Crystal record: Sr8RuIr3 (Pm-3m)

Sr8RuIr3 was modelled from Sr2Ir (Fm-3m) by replacing 25% of the Ir by Ru in an ordered pattern.

Structure relaxed by r2SCAN in our DFT code. Relaxed separately: the hybrid HSE06 (our DFT code), PBEsol (our DFT code) and the machine-learned potential PET-OMat-S.

Computing times, on virtual CPUs of a shared AMD EPYC server
Method | k-points | One run
r2SCAN (our DFT code) | 5×5×5 | 61 s on 1 CPU
PBEsol (our DFT code) | 5×5×5 | 25 s on 1 CPU
LAK (VASP) | 5×5×5 | not given
OFR2 (VASP) | 5×5×5 | not given
HSE06 (our DFT code) | 5×5×5 | 36 s on 8 CPUs
PET-OMat-S | n/a | under 1 s on 1 CPU
One run is the wall time to compute the 12-atom cell from scratch, at fixed geometry with those k-points, plus any analysis of its bands, orbitals and charges, which differs between methods.

HSE06 tends to make a metal's bands too wide and its moments too large, so a GGA is often nearer to measurement. The density of states is a broadened average over interpolated bands, and can be 20% or more from the value at the Fermi level itself.

data_Sr8RuIr3
_symmetry_space_group_name_H-M 'Pm-3m'
_symmetry_Int_Tables_number 221
_cell_length_a 7.221
_cell_length_b 7.221
_cell_length_c 7.221
_cell_angle_alpha 90
_cell_angle_beta 90
_cell_angle_gamma 90
loop_
_atom_site_label
_atom_site_fract_x
_atom_site_fract_y
_atom_site_fract_z
Sr1 0.2506 0.2506 0.2506
Ru1 0 0 0
Ir1 0 0.5 0.5

At 0 K, r2SCAN finds it unstable, with imaginary vibration at the zone centre (down to 36i cm⁻¹). In r2SCAN it is unstable against its elements.

Property | r2SCAN | HSE06 | PBEsol | PET-OMat-S
Formation energy (eV/atom) | 0.055 | 0.131 | 0.133 | 0.060
Volume per atom (Å³) | 31.38 | 31.67 | 30.20 | 32.09
Bulk modulus (GPa) | n/a | 38 | 41 | 35
Density of states within 0.4 eV of E_F (states/eV per atom) | 0.72 | 0.60 | 0.72 | n/a
Shear modulus (GPa) | n/a | 15 | 16 | 15
Debye temperature from elasticity (K) | n/a | 164 | 172 | 165

It has no band gap in r2SCAN. It has none in HSE06 either.